Relaxed structures: TaWS4

In a sheet of TaWS4, a fraction x of the W atoms was replaced by Mo. Every composition used one cell of 12 atoms with 2 of these sites, and the atoms and the in-plane lattice relaxed.

A sheet of Ta2MoWS8, relaxed in PBEsol (VASP):
12
Lattice="0 -6.4682 0 5.6088 3.2341 0 0 0 16.1232" pbc="T T F"
S 2.36 -3.231 6.526
S 5.113 -1.617 6.503
S 2.36 -0.004 6.526
S 5.116 1.617 6.503
Ta 0.447 -3.232 8.062
W 3.278 -1.617 8.062
Ta 0.447 -0.002 8.062
Mo 3.279 1.617 8.062
S 2.36 -3.231 9.597
S 5.113 -1.617 9.62
S 2.36 -0.004 9.597
S 5.116 1.617 9.62
